Relaxed structures: Y4FeGa12

One point defect at a time was put into Y4FeGa12: Ga vacancy (5-fold site); Y vacancy; Y interstitial. The perfect cell has 34 atoms. Its lattice was held, and the atoms relaxed.

Y4FeGa12 (Im-3m), spin-polarized, relaxed in r2SCAN:
{"group": "Im-3m", "cell": {"a": 8.554}, "sites": [["Fe", "2a", 0, 0, 0], ["Ga", "12d", 0, 0.25, 0.5], ["Ga", "12e", 0, 0, 0.2892], ["Y", "8c", 0.25, 0.25, 0.25]]}

Y4FeGa12 (Im-3m), spin-polarized, relaxed in PBEsol:
{"group": "Im-3m", "cell": {"a": 8.461}, "sites": [["Fe", "2a", 0, 0, 0], ["Ga", "12d", 0, 0.25, 0.5], ["Ga", "12e", 0, 0, 0.2846], ["Y", "8c", 0.25, 0.25, 0.25]]}

A neutral Ga vacancy (5-fold site) in Y4FeGa12 (Im-3m), 34-atom cell, spin-polarized, relaxed in r2SCAN:
{"group": "P4mm", "cell": {"a": 8.554, "c": 8.554}, "sites": [["Fe", "1a", 0, 0, 0.9882], ["Fe", "1b", 0.5, 0.5, 0.4998], ["Ga", "1a", 0, 0, 0.705], ["Ga", "1b", 0.5, 0.5, 0.2103], ["Ga", "1b", 0.5, 0.5, 0.7895], ["Ga", "2c", 0, 0.5, 0.2576], ["Ga", "2c", 0, 0.5, 0.7449], ["Ga", "4e", 0, 0.2478, 0.4955], ["Ga", "4e", 0, 0.2872, 0.0042], ["Ga", "4f", 0.2118, 0.5, 0.5023], ["Ga", "4f", 0.2467, 0.5, 0.0006], ["Y", "4d", 0.2491, 0.2491, 0.7508], ["Y", "4d", 0.2516, 0.2516, 0.2511]]}

A neutral Ga vacancy (5-fold site) in Y4FeGa12 (Im-3m), 34-atom cell, spin-polarized, relaxed in PBEsol:
{"group": "P4mm", "cell": {"a": 8.461, "c": 8.461}, "sites": [["Fe", "1a", 0, 0, 0.9911], ["Fe", "1b", 0.5, 0.5, 0.498], ["Ga", "1a", 0, 0, 0.7126], ["Ga", "1b", 0.5, 0.5, 0.2135], ["Ga", "1b", 0.5, 0.5, 0.7837], ["Ga", "2c", 0, 0.5, 0.2566], ["Ga", "2c", 0, 0.5, 0.7443], ["Ga", "4e", 0, 0.248, 0.4967], ["Ga", "4e", 0, 0.283, 0.004], ["Ga", "4f", 0.2163, 0.5, 0.5018], ["Ga", "4f", 0.2471, 0.5, 0], ["Y", "4d", 0.2488, 0.2488, 0.7507], ["Y", "4d", 0.2514, 0.2514, 0.2505]]}

A neutral Y vacancy in Y4FeGa12 (Im-3m), 34-atom cell, spin-polarized, relaxed in r2SCAN:
{"group": "R-3m", "cell": {"a": 12.098, "c": 14.816}, "sites": [["Fe", "6c", 0, 0, 0.2583], ["Ga", "18f", 0, 0.2374, 0], ["Ga", "18g", 0, 0.2523, 0.5], ["Ga", "18h", 0.0872, 0.1744, 0.1478], ["Ga", "18h", 0.0984, 0.1968, 0.6519], ["Y", "3b", 0, 0, 0.5], ["Y", "9d", 0, 0.5, 0.5], ["Y", "9e", 0, 0.5, 0]]}

A neutral Y vacancy in Y4FeGa12 (Im-3m), 34-atom cell, spin-polarized, relaxed in PBEsol:
{"group": "R-3m", "cell": {"a": 11.966, "c": 14.655}, "sites": [["Fe", "6c", 0, 0, 0.2594], ["Ga", "18f", 0, 0.2377, 0], ["Ga", "18g", 0, 0.2528, 0.5], ["Ga", "18h", 0.086, 0.172, 0.1503], ["Ga", "18h", 0.097, 0.1941, 0.6532], ["Y", "3b", 0, 0, 0.5], ["Y", "9d", 0, 0.5, 0.5], ["Y", "9e", 0, 0.5, 0]]}

A neutral Y interstitial in Y4FeGa12 (Im-3m), 34-atom cell, spin-polarized, relaxed in r2SCAN:
{"group": "P-4m2", "cell": {"a": 8.554, "c": 8.554}, "sites": [["Fe", "2g", 0, 0.5, 0.2667], ["Ga", "1b", 0.5, 0.5, 0], ["Ga", "1c", 0.5, 0.5, 0.5], ["Ga", "2e", 0, 0, 0.3668], ["Ga", "2g", 0, 0.5, 0.5455], ["Ga", "2g", 0, 0.5, 0.9763], ["Ga", "4j", 0, 0.2396, 0.2262], ["Ga", "4j", 0, 0.2733, 0.7644], ["Ga", "4k", 0.2529, 0.5, 0.7431], ["Ga", "4k", 0.2868, 0.5, 0.2612], ["Y", "1a", 0, 0, 0], ["Y", "4h", 0.2671, 0.2671, 0], ["Y", "4i", 0.2427, 0.2427, 0.5]]}

A neutral Y interstitial in Y4FeGa12 (Im-3m), 34-atom cell, spin-polarized, relaxed in PBEsol:
{"group": "P-4m2", "cell": {"a": 8.461, "c": 8.461}, "sites": [["Fe", "2g", 0, 0.5, 0.2672], ["Ga", "1b", 0.5, 0.5, 0], ["Ga", "1c", 0.5, 0.5, 0.5], ["Ga", "2e", 0, 0, 0.366], ["Ga", "2g", 0, 0.5, 0.5412], ["Ga", "2g", 0, 0.5, 0.9818], ["Ga", "4j", 0, 0.2422, 0.2251], ["Ga", "4j", 0, 0.2756, 0.765], ["Ga", "4k", 0.2553, 0.5, 0.7432], ["Ga", "4k", 0.2818, 0.5, 0.2618], ["Y", "1a", 0, 0, 0], ["Y", "4h", 0.2665, 0.2665, 0], ["Y", "4i", 0.2417, 0.2417, 0.5]]}
